Relaxed structures: PbCO3

Biaxial strain was applied to PbCO3 in the (001) plane. Positive strain is tensile. The atoms and the rest of the lattice relaxed, so that the only stress is the imposed one.

PbCO3 (Pnma), relaxed in r2SCAN+rVV10 (VASP):
{"group": "Pnma", "cell": {"a": 5.93, "b": 5.149, "c": 8.471}, "sites": [["C", "4c", 0.0926, 0.75, 0.2591], ["O", "4c", 0.1021, 0.75, 0.4115], ["O", "8d", 0.0945, 0.5326, 0.1822], ["Pb", "4c", 0.2443, 0.75, 0.9167]]}

PbCO3 (Pnma), -1% biaxial strain in the (001) plane, relaxed in PBE (VASP):
{"group": "Pnma", "cell": {"a": 6.22, "b": 5.184, "c": 8.664}, "sites": [["C", "4c", 0.0854, 0.75, 0.259], ["O", "4c", 0.0933, 0.75, 0.4093], ["O", "8d", 0.0882, 0.5327, 0.1839], ["Pb", "4c", 0.2472, 0.75, 0.9173]]}

PbCO3 (Pnma), -1% biaxial strain in the (001) plane, relaxed in r2SCAN+rVV10 (VASP):
{"group": "Pnma", "cell": {"a": 5.872, "b": 5.099, "c": 8.567}, "sites": [["C", "4c", 0.094, 0.75, 0.2553], ["O", "4c", 0.1018, 0.75, 0.4061], ["O", "8d", 0.0969, 0.5306, 0.1794], ["Pb", "4c", 0.2453, 0.75, 0.9168]]}

PbCO3 (Pnma), +1% biaxial strain in the (001) plane, relaxed in PBE (VASP):
{"group": "Pnma", "cell": {"a": 6.345, "b": 5.289, "c": 8.476}, "sites": [["C", "4c", 0.0845, 0.75, 0.2641], ["O", "4c", 0.0916, 0.75, 0.4177], ["O", "8d", 0.0872, 0.5368, 0.1871], ["Pb", "4c", 0.2486, 0.75, 0.9168]]}

PbCO3 (Pnma), +1% biaxial strain in the (001) plane, relaxed in r2SCAN+rVV10 (VASP):
{"group": "Pnma", "cell": {"a": 5.991, "b": 5.202, "c": 8.369}, "sites": [["C", "4c", 0.0913, 0.75, 0.2628], ["O", "4c", 0.1021, 0.75, 0.417], ["O", "8d", 0.0923, 0.5347, 0.1848], ["Pb", "4c", 0.2434, 0.75, 0.9164]]}

PbCO3 (Pnma), +2% biaxial strain in the (001) plane, relaxed in PBE (VASP):
{"group": "Pnma", "cell": {"a": 6.408, "b": 5.342, "c": 8.387}, "sites": [["C", "4c", 0.0845, 0.75, 0.2663], ["O", "4c", 0.0902, 0.75, 0.4215], ["O", "8d", 0.0877, 0.5389, 0.1884], ["Pb", "4c", 0.2496, 0.75, 0.9166]]}

PbCO3 (Pnma), +2% biaxial strain in the (001) plane, relaxed in r2SCAN+rVV10 (VASP):
{"group": "Pnma", "cell": {"a": 6.05, "b": 5.254, "c": 8.267}, "sites": [["C", "4c", 0.0898, 0.75, 0.266], ["O", "4c", 0.1015, 0.75, 0.4219], ["O", "8d", 0.0902, 0.5368, 0.1868], ["Pb", "4c", 0.2428, 0.75, 0.9158]]}

PbCO3 (Pnma), +2% biaxial strain in the (001) plane, other dimensions held, relaxed in PBE (VASP):
{"group": "Pnma", "cell": {"a": 6.408, "b": 5.342, "c": 8.568}, "sites": [["C", "4c", 0.0847, 0.75, 0.2623], ["O", "4c", 0.0871, 0.75, 0.4147], ["O", "8d", 0.0896, 0.5387, 0.1863], ["Pb", "4c", 0.2487, 0.25, 0.4187]]}

PbCO3 (Pnma), +2% biaxial strain in the (001) plane, other dimensions held, relaxed in r2SCAN+rVV10 (VASP):
{"group": "Pnma", "cell": {"a": 6.05, "b": 5.254, "c": 8.469}, "sites": [["C", "4c", 0.0883, 0.75, 0.2604], ["O", "4c", 0.0967, 0.75, 0.413], ["O", "8d", 0.0905, 0.5365, 0.1833], ["Pb", "4c", 0.2449, 0.75, 0.9168]]}
